Relaxed structures: YSc2CuAl3Ge2

Films of YSc2CuAl3Ge2 with (010) faces were cut to different thicknesses. Each has the bulk's composition, and bare surfaces. Indices refer to the conventional cell of the ordered crystal (Amm2). On the hexagonal axes of the simpler crystal in which Sc and Y aren't told apart, (010) is of the type {10-10}. The in-plane lattice was held at the bulk's, and all atoms relaxed.

YSc2CuAl3Ge2 (Amm2), relaxed in PBEsol (VASP):
{"group": "Amm2", "cell": {"a": 3.996, "b": 11.806, "c": 6.735}, "sites": [["Al", "2b", 0.5, 0, 0.3561], ["Al", "4e", 0.5, 0.1181, 0.7092], ["Cu", "2a", 0, 0, 0.5803], ["Ge", "4e", 0.5, 0.172, 0.0964], ["Sc", "4d", 0, 0.2023, 0.3943], ["Y", "2a", 0, 0, 0.9995]]}

The (010) surface of YSc2CuAl3Ge2 (Amm2), 5.9 Å film, relaxed in r2SCAN (VASP):
9
Lattice="4.0261 0 0 0 6.7854 0 0 0 17.7781" pbc="T T F"
Sc 0 0.82 6.594
Ge 2.013 2.651 6.798
Al 2.013 5.37 7.481
Al 2.013 1.003 8.889
Y 0 3.364 8.889
Cu 0 6.209 8.889
Al 2.013 5.37 10.297
Ge 2.013 2.651 10.98
Sc 0 0.82 11.184

The (010) surface of YSc2CuAl3Ge2 (Amm2), 5.9 Å film, relaxed in PBEsol (VASP):
9
Lattice="3.9963 0 0 0 6.7345 0 0 0 17.7781" pbc="T T F"
Sc 0 0.808 6.615
Ge 1.998 2.638 6.802
Al 1.998 5.321 7.473
Al 1.998 1.007 8.889
Y 0 3.343 8.889
Cu 0 6.163 8.889
Al 1.998 5.321 10.305
Ge 1.998 2.638 10.976
Sc 0 0.808 11.163

The (010) surface of YSc2CuAl3Ge2 (Amm2), 11.8 Å film, relaxed in r2SCAN (VASP):
18
Lattice="4.0261 0 0 0 6.7854 0 0 0 23.6815" pbc="T T F"
Sc 0 0.724 6.617
Ge 2.013 2.573 6.806
Al 2.013 5.381 7.461
Y 0 3.398 8.805
Al 2.013 0.997 8.919
Cu 0 6.234 8.979
Al 2.013 5.399 10.265
Ge 2.013 2.762 10.899
Sc 0 0.788 11.344
Sc 0 4.181 12.337
Ge 2.013 6.155 12.783
Al 2.013 2.006 13.416
Cu 0 2.841 14.703
Al 2.013 4.39 14.762
Y 0 0.005 14.876
Al 2.013 1.988 16.221
Ge 2.013 5.966 16.875
Sc 0 4.117 17.065

The (010) surface of YSc2CuAl3Ge2 (Amm2), 11.8 Å film, relaxed in PBEsol (VASP):
18
Lattice="3.9963 0 0 0 6.7345 0 0 0 23.6815" pbc="T T F"
Sc 0 0.726 6.65
Ge 1.998 2.572 6.826
Al 1.998 5.33 7.462
Y 0 3.368 8.834
Al 1.998 0.996 8.928
Cu 0 6.185 8.986
Al 1.998 5.349 10.284
Ge 1.998 2.74 10.901
Sc 0 0.779 11.342
Sc 0 4.147 12.34
Ge 1.998 6.107 12.78
Al 1.998 1.982 13.397
Cu 0 2.818 14.695
Y 0 0.001 14.847
Al 1.998 4.363 14.754
Al 1.998 1.963 16.219
Ge 1.998 5.939 16.855
Sc 0 4.093 17.032

The (010) surface of YSc2CuAl3Ge2 (Amm2), 17.7 Å film, relaxed in r2SCAN (VASP):
27
Lattice="4.0261 0 0 0 6.7854 0 0 0 29.5849" pbc="T T F"
Sc 0 0.712 6.603
Ge 2.013 2.556 6.795
Al 2.013 5.354 7.454
Y 0 3.374 8.796
Al 2.013 0.97 8.906
Cu 0 6.202 8.946
Al 2.013 5.361 10.26
Ge 2.013 2.749 10.9
Sc 0 0.756 11.297
Sc 0 4.158 12.379
Ge 2.013 6.173 12.757
Al 2.013 2.037 13.407
Y 0 0.048 14.792
Cu 0 2.908 14.792
Al 2.013 4.407 14.792
Al 2.013 2.037 16.178
Ge 2.013 6.173 16.828
Sc 0 4.158 17.206
Sc 0 0.756 18.288
Ge 2.013 2.749 18.685
Al 2.013 5.361 19.325
Cu 0 6.202 20.639
Al 2.013 0.97 20.679
Y 0 3.374 20.789
Al 2.013 5.354 22.131
Ge 2.013 2.556 22.79
Sc 0 0.712 22.982

The (010) surface of YSc2CuAl3Ge2 (Amm2), 17.7 Å film, relaxed in PBEsol (VASP):
27
Lattice="3.9963 0 0 0 6.7345 0 0 0 29.5849" pbc="T T F"
Sc 0 0.712 6.654
Ge 1.998 2.553 6.83
Al 1.998 5.3 7.472
Y 0 3.345 8.837
Al 1.998 0.971 8.93
Cu 0 6.154 8.969
Al 1.998 5.312 10.288
Ge 1.998 2.728 10.916
Sc 0 0.75 11.31
Sc 0 4.128 12.387
Ge 1.998 6.129 12.766
Al 1.998 2.01 13.407
Y 0 0.042 14.792
Cu 0 2.885 14.792
Al 1.998 4.386 14.792
Al 1.998 2.01 16.178
Ge 1.998 6.129 16.819
Sc 0 4.128 17.198
Sc 0 0.75 18.275
Ge 1.998 2.728 18.669
Al 1.998 5.312 19.297
Cu 0 6.154 20.616
Al 1.998 0.971 20.655
Y 0 3.345 20.748
Al 1.998 5.3 22.113
Ge 1.998 2.553 22.755
Sc 0 0.712 22.931
